Relaxed structures: GaAlB2N4

In GaAlB2N4, every Ga atom was replaced by Sc, Y or In. Each began in the structure of GaAlB2N4, and the atoms and the lattice relaxed within its symmetry.

GaAlB2N4 (P3m1), unstable to distortion according to a learned potential, relaxed in PBE+D3(BJ) (VASP):
{"group": "P3m1", "cell": {"a": 2.606, "c": 13.83}, "sites": [["Al", "1a", 0, 0, 0.686], ["B", "1a", 0, 0, 0.1439], ["B", "1a", 0, 0, 0.3857], ["Ga", "1a", 0, 0, 0.8855], ["N", "1b", "1/3", "2/3", 0.3836], ["N", "1b", "1/3", "2/3", 0.7763], ["N", "1c", "2/3", "1/3", 0.1432], ["N", "1c", "2/3", "1/3", 0.5958]]}

ScAlB2N4 (P3m1), unstable to distortion according to a learned potential, relaxed in PBE+D3(BJ) (VASP):
{"group": "P3m1", "cell": {"a": 2.672, "c": 13.161}, "sites": [["Al", "1a", 0, 0, 0.6793], ["B", "1a", 0, 0, 0.1469], ["B", "1a", 0, 0, 0.3847], ["N", "1b", "1/3", "2/3", 0.3814], ["N", "1b", "1/3", "2/3", 0.7806], ["N", "1c", "2/3", "1/3", 0.1442], ["N", "1c", "2/3", "1/3", 0.5977], ["Sc", "1a", 0, 0, 0.8853]]}

YAlB2N4 (P3m1), unstable to distortion according to a learned potential, relaxed in PBE+D3(BJ) (VASP):
{"group": "P3m1", "cell": {"a": 2.712, "c": 11.952}, "sites": [["Al", "1a", 0, 0, 0.6781], ["B", "1a", 0, 0, 0.1508], ["B", "1a", 0, 0, 0.3763], ["N", "1b", "1/3", "2/3", 0.3708], ["N", "1b", "1/3", "2/3", 0.7847], ["N", "1c", "2/3", "1/3", 0.1379], ["N", "1c", "2/3", "1/3", 0.5869], ["Y", "1a", 0, 0, 0.9145]]}

InAlB2N4 (P3m1), unstable to distortion according to a learned potential, relaxed in PBE+D3(BJ) (VASP):
{"group": "P3m1", "cell": {"a": 2.65, "c": 14.095}, "sites": [["Al", "1a", 0, 0, 0.6778], ["B", "1a", 0, 0, 0.1529], ["B", "1a", 0, 0, 0.3852], ["In", "1a", 0, 0, 0.8968], ["N", "1b", "1/3", "2/3", 0.3826], ["N", "1b", "1/3", "2/3", 0.7645], ["N", "1c", "2/3", "1/3", 0.1514], ["N", "1c", "2/3", "1/3", 0.5888]]}

InAlB2N4 (P3m1), held on the lattice of GaAlB2N4, relaxed in PBE+D3(BJ) (VASP):
{"group": "P3m1", "cell": {"a": 2.606, "c": 13.834}, "sites": [["Al", "1a", 0, 0, 0.677], ["B", "1a", 0, 0, 0.1549], ["B", "1a", 0, 0, 0.3821], ["In", "1a", 0, 0, 0.9023], ["N", "1b", "1/3", "2/3", 0.3792], ["N", "1b", "1/3", "2/3", 0.7662], ["N", "1c", "2/3", "1/3", 0.1529], ["N", "1c", "2/3", "1/3", 0.5853]]}
